In3Ga2AlAs3N3 (P3m1)

This crystal was derived from In3Ga2AlSb6 (P3m1; itself made from InSb by substitution) by rearranging the Al and Ga atoms into a pattern of space group P3m1, then replacing Sb by As, then replacing 50% of the As by N in an ordered pattern.

We optimised the atoms and lattice with plane-wave PBEsol, keeping the symmetry. For comparison we relaxed it with the machine-learned potential PET-MAD-S 1.6.

Computing times, on virtual CPUs of a shared Intel Xeon (Granite Rapids) server
Method | k-points | One run
PBEsol | 9×9×1 | 2.7 min on 2 CPUs
r2SCAN | 9×9×1 | 3 min on 1 CPU
PET-MAD-S 1.6 | n/a | under 1 s on 1 CPU
One run is the wall time to compute the 24-atom cell from scratch, at fixed geometry with those k-points, plus any analysis of its bands, orbitals and charges, which differs between methods.

The density of states is a broadened average over interpolated bands, and can be 20% or more from the value at the Fermi level itself.

The crystal is trigonal (P3m1). Its primitive cell in extended XYZ format, in Å:
24
Lattice="3.7205 0 0 -1.8602 3.222 0 0 0 37.5529" pbc="T T T"
Al 1.86 1.074 6.675
Al 1.86 1.074 15.189
Ga 1.86 1.074 25.393
Ga 0 2.148 12.808
Ga 0 2.148 31.595
Ga 1.86 1.074 34.018
In 0 0 0.269
In 0 0 18.985
In 0 2.148 3.057
In 0 2.148 21.765
In 0 0 9.182
In 0 0 27.965
N 0 0 2.406
N 0 0 21.122
N 1.86 1.074 8.552
N 1.86 1.074 27.331
N 0 2.148 14.782
N 0 2.148 33.549
As 0 2.148 5.668
As 0 2.148 24.393
As 0 0 11.815
As 0 0 30.592
As 1.86 1.074 17.649
As 1.86 1.074 36.484

Method | Formation energy (eV/atom) | Volume per atom (Å³) | Bulk modulus (GPa) | Density of states within 0.4 eV of E_F (states/eV per atom)
PBEsol | −0.064 | 18.76 | n/a | 0.13
PET-MAD-S 1.6 | −0.183 | 18.92 | 89 | n/a

It has no band gap in PBEsol.

At 0 K, PET-MAD-S 1.6 finds no imaginary vibration at the zone centre. Its PBEsol energy of mixing from In3Ga2AlAs6 and In3Ga2AlN6 in the P3m1 structure is +233 meV/atom.